Relaxed structures: CdO

The outermost plane of Cd on both faces of a (110) film of CdO was replaced by Mg, Zn or Hg. The film has 16 atoms in its cell. They relaxed, at the in-plane lattice that an earlier step gave it.

A (110) film of CdO, about 11 Å thick, relaxed in PBEsol:
16
Lattice="5.8706 -0.0001 0 -1.8772 4.3032 0 0 0 21.6214" pbc="T T F"
Cd 2.466 1.076 6.548
O 1.527 3.227 6.51
O 1.009 0.44 8.112
O 3.923 1.711 8.112
Cd 0.058 2.586 8.078
Cd 2.997 3.869 8.078
Cd 2.466 1.076 9.744
O 1.527 3.227 9.702
O 2.466 1.076 11.919
Cd 1.527 3.227 11.877
Cd 0.996 0.435 13.543
Cd 3.936 1.717 13.543
O 0.07 2.592 13.51
O 2.985 3.863 13.51
O 2.466 1.076 15.112
Cd 1.527 3.227 15.074

A (110) film of CdO, about 11 Å thick, relaxed in r2SCAN:
16
Lattice="5.8706 -0.0001 0 -1.8772 4.3032 0 0 0 21.6214" pbc="T T F"
Cd 2.466 1.076 6.507
O 1.527 3.227 6.475
O 1.014 0.442 8.089
O 3.918 1.709 8.089
Cd 0.058 2.586 8.061
Cd 2.997 3.868 8.061
Cd 2.466 1.076 9.738
O 1.527 3.227 9.696
O 2.466 1.076 11.925
Cd 1.527 3.227 11.884
O 0.076 2.594 13.533
O 2.979 3.861 13.533
Cd 0.997 0.435 13.56
Cd 3.935 1.717 13.56
O 2.466 1.076 15.147
Cd 1.527 3.227 15.114

A (110) film of CdO, about 11 Å thick, with Mg for the outermost Cd, relaxed in PBEsol:
16
Lattice="5.8706 -0.0001 0 -1.8772 4.3032 0 0 0 21.6025" pbc="T T F"
O 1.527 3.227 6.551
Mg 2.466 1.076 6.796
O 1.047 0.457 8.029
O 3.885 1.695 8.029
Cd 0.04 2.578 8.041
Cd 3.015 3.876 8.041
Cd 2.466 1.076 9.743
O 1.527 3.227 9.69
O 2.466 1.076 11.913
Cd 1.527 3.227 11.859
Cd 0.979 0.427 13.562
Cd 3.953 1.725 13.562
O 0.108 2.608 13.574
O 2.947 3.847 13.574
Mg 1.527 3.227 14.807
O 2.466 1.076 15.052

A (110) film of CdO, about 11 Å thick, with Mg for the outermost Cd, relaxed in r2SCAN:
16
Lattice="5.8706 -0.0001 0 -1.8772 4.3032 0 0 0 21.6025" pbc="T T F"
O 1.527 3.227 6.527
Mg 2.466 1.076 6.764
O 1.056 0.461 8.003
O 3.876 1.691 8.003
Cd 0.039 2.578 8.022
Cd 3.016 3.877 8.022
Cd 2.466 1.076 9.735
O 1.527 3.227 9.687
O 2.466 1.076 11.916
Cd 1.527 3.227 11.867
Cd 0.978 0.426 13.581
Cd 3.954 1.725 13.581
O 0.118 2.612 13.6
O 2.937 3.842 13.6
Mg 1.527 3.227 14.838
O 2.466 1.076 15.075

A (110) film of CdO, about 11 Å thick, with Zn for the outermost Cd, relaxed in PBEsol:
16
Lattice="5.8706 -0.0001 0 -1.8772 4.3032 0 0 0 21.6025" pbc="T T F"
O 1.527 3.227 6.556
Zn 2.466 1.076 6.831
O 1.045 0.456 8.039
O 3.887 1.696 8.039
Cd 0.044 2.58 8.008
Cd 3.011 3.874 8.008
O 1.527 3.227 9.68
Cd 2.466 1.076 9.754
Cd 1.527 3.227 11.849
O 2.466 1.076 11.922
Cd 0.983 0.429 13.594
Cd 3.949 1.723 13.594
O 0.106 2.607 13.564
O 2.948 3.847 13.564
Zn 1.527 3.227 14.771
O 2.466 1.076 15.047

A (110) film of CdO, about 11 Å thick, with Zn for the outermost Cd, relaxed in r2SCAN:
16
Lattice="5.8706 -0.0001 0 -1.8772 4.3032 0 0 0 21.6025" pbc="T T F"
O 1.527 3.227 6.53
Zn 2.466 1.076 6.794
O 1.053 0.459 8.016
O 3.879 1.692 8.016
Cd 0.043 2.58 7.991
Cd 3.012 3.875 7.991
Cd 2.466 1.076 9.746
O 1.527 3.227 9.677
O 2.466 1.076 11.925
Cd 1.527 3.227 11.857
Cd 0.982 0.428 13.611
Cd 3.95 1.723 13.611
O 0.114 2.611 13.587
O 2.941 3.844 13.587
Zn 1.527 3.227 14.809
O 2.466 1.076 15.072

A (110) film of CdO, about 11 Å thick, with Hg for the outermost Cd, relaxed in PBEsol:
16
Lattice="5.8706 -0.0001 0 -1.8772 4.3032 0 0 0 21.6025" pbc="T T F"
Hg 2.466 1.076 6.404
O 1.527 3.227 6.512
O 0.997 0.435 8.145
O 3.935 1.716 8.145
Cd 0.059 2.587 8.085
Cd 2.995 3.868 8.085
Cd 2.466 1.076 9.728
O 1.527 3.227 9.698
O 2.466 1.076 11.904
Cd 1.527 3.227 11.875
Cd 0.998 0.435 13.517
Cd 3.934 1.716 13.517
O 0.059 2.587 13.458
O 2.996 3.868 13.458
O 2.466 1.076 15.091
Hg 1.527 3.227 15.199

A (110) film of CdO, about 11 Å thick, with Hg for the outermost Cd, relaxed in r2SCAN:
16
Lattice="5.8706 -0.0001 0 -1.8772 4.3032 0 0 0 21.6025" pbc="T T F"
Hg 2.466 1.076 6.364
O 1.527 3.227 6.47
O 1.003 0.438 8.12
O 3.929 1.714 8.12
Cd 0.06 2.587 8.068
Cd 2.995 3.867 8.068
Cd 2.466 1.076 9.724
O 1.527 3.227 9.69
O 2.466 1.076 11.913
Cd 1.527 3.227 11.879
Cd 0.999 0.436 13.535
Cd 3.933 1.716 13.535
O 0.065 2.589 13.483
O 2.99 3.865 13.483
O 2.466 1.076 15.132
Hg 1.527 3.227 15.238
